Relaxed structures: Pb2CdSSe2

Biaxial strain was applied to Pb2CdSSe2 in the (001) plane. Positive strain is tensile. The atoms and the rest of the lattice relaxed, so that the only stress is the imposed one.

Pb2CdSSe2 (I4mm), relaxed in r2SCAN (VASP):
{"group": "I4mm", "cell": {"a": 4.247, "c": 17.697}, "sites": [["Cd", "2a", 0, 0, 0.6628], ["Pb", "2a", 0, 0, 0.0043], ["Pb", "2a", 0, 0, 0.3328], ["S", "2a", 0, 0, 0.5131], ["Se", "2a", 0, 0, 0.1671], ["Se", "2a", 0, 0, 0.8199]]}

Pb2CdSSe2 (I4mm), relaxed in PBEsol (GPAW):
{"group": "I4mm", "cell": {"a": 4.186, "c": 17.458}, "sites": [["Cd", "2a", 0, 0, 0.6625], ["Pb", "2a", 0, 0, 0.003], ["Pb", "2a", 0, 0, 0.3344], ["S", "2a", 0, 0, 0.5119], ["Se", "2a", 0, 0, 0.1675], ["Se", "2a", 0, 0, 0.8207]]}

Pb2CdSSe2 (I4mm), -1.6% biaxial strain in the (001) plane, relaxed in r2SCAN (VASP):
{"group": "I4mm", "cell": {"a": 4.179, "c": 17.811}, "sites": [["Cd", "2a", 0, 0, 0.6626], ["Pb", "2a", 0, 0, 0.0039], ["Pb", "2a", 0, 0, 0.3336], ["S", "2a", 0, 0, 0.5125], ["Se", "2a", 0, 0, 0.1671], ["Se", "2a", 0, 0, 0.8203]]}

Pb2CdSSe2 (I4mm), -1.6% biaxial strain in the (001) plane, relaxed in PBEsol (GPAW):
{"group": "I4mm", "cell": {"a": 4.119, "c": 17.566}, "sites": [["Cd", "2a", 0, 0, 0.6623], ["Pb", "2a", 0, 0, 0.0027], ["Pb", "2a", 0, 0, 0.3352], ["S", "2a", 0, 0, 0.5115], ["Se", "2a", 0, 0, 0.1676], ["Se", "2a", 0, 0, 0.8207]]}

Pb2CdSSe2 (I4mm), -0.8% biaxial strain in the (001) plane, relaxed in r2SCAN (VASP):
{"group": "I4mm", "cell": {"a": 4.213, "c": 17.754}, "sites": [["Cd", "2a", 0, 0, 0.6627], ["Pb", "2a", 0, 0, 0.0041], ["Pb", "2a", 0, 0, 0.3332], ["S", "2a", 0, 0, 0.5128], ["Se", "2a", 0, 0, 0.1671], ["Se", "2a", 0, 0, 0.8201]]}

Pb2CdSSe2 (I4mm), -0.8% biaxial strain in the (001) plane, relaxed in PBEsol (GPAW):
{"group": "I4mm", "cell": {"a": 4.153, "c": 17.511}, "sites": [["Cd", "2a", 0, 0, 0.6624], ["Pb", "2a", 0, 0, 0.0029], ["Pb", "2a", 0, 0, 0.3347], ["S", "2a", 0, 0, 0.5117], ["Se", "2a", 0, 0, 0.1675], ["Se", "2a", 0, 0, 0.8207]]}

Pb2CdSSe2 (I4mm), +0.8% biaxial strain in the (001) plane, relaxed in r2SCAN (VASP):
{"group": "I4mm", "cell": {"a": 4.281, "c": 17.641}, "sites": [["Cd", "2a", 0, 0, 0.6628], ["Pb", "2a", 0, 0, 0.0045], ["Pb", "2a", 0, 0, 0.3325], ["S", "2a", 0, 0, 0.5133], ["Se", "2a", 0, 0, 0.1671], ["Se", "2a", 0, 0, 0.8198]]}

Pb2CdSSe2 (I4mm), +0.8% biaxial strain in the (001) plane, relaxed in PBEsol (GPAW):
{"group": "I4mm", "cell": {"a": 4.22, "c": 17.407}, "sites": [["Cd", "2a", 0, 0, 0.6626], ["Pb", "2a", 0, 0, 0.0032], ["Pb", "2a", 0, 0, 0.3341], ["S", "2a", 0, 0, 0.5121], ["Se", "2a", 0, 0, 0.1675], ["Se", "2a", 0, 0, 0.8205]]}

Pb2CdSSe2 (I4mm), +1.6% biaxial strain in the (001) plane, relaxed in r2SCAN (VASP):
{"group": "I4mm", "cell": {"a": 4.315, "c": 17.588}, "sites": [["Cd", "2a", 0, 0, 0.6629], ["Pb", "2a", 0, 0, 0.0048], ["Pb", "2a", 0, 0, 0.3322], ["S", "2a", 0, 0, 0.5135], ["Se", "2a", 0, 0, 0.1671], ["Se", "2a", 0, 0, 0.8196]]}

Pb2CdSSe2 (I4mm), +1.6% biaxial strain in the (001) plane, relaxed in PBEsol (GPAW):
{"group": "I4mm", "cell": {"a": 4.253, "c": 17.356}, "sites": [["Cd", "2a", 0, 0, 0.6626], ["Pb", "2a", 0, 0, 0.0034], ["Pb", "2a", 0, 0, 0.3339], ["S", "2a", 0, 0, 0.5124], ["Se", "2a", 0, 0, 0.1674], ["Se", "2a", 0, 0, 0.8203]]}

Pb2CdSSe2 (I4mm), +1.6% biaxial strain in the (001) plane, other dimensions held, relaxed in r2SCAN (VASP):
{"group": "I4mm", "cell": {"a": 4.315, "c": 17.7}, "sites": [["Cd", "2a", 0, 0, 0.6629], ["Pb", "2a", 0, 0, 0.0052], ["Pb", "2a", 0, 0, 0.3316], ["S", "2a", 0, 0, 0.514], ["Se", "2a", 0, 0, 0.1671], ["Se", "2a", 0, 0, 0.8192]]}

Pb2CdSSe2 (I4mm), +1.6% biaxial strain in the (001) plane, other dimensions held, relaxed in PBEsol (GPAW):
{"group": "I4mm", "cell": {"a": 4.253, "c": 17.458}, "sites": [["Cd", "2a", 0, 0, 0.6626], ["Pb", "2a", 0, 0, 0.0037], ["Pb", "2a", 0, 0, 0.3335], ["S", "2a", 0, 0, 0.5127], ["Se", "2a", 0, 0, 0.1674], ["Se", "2a", 0, 0, 0.8202]]}
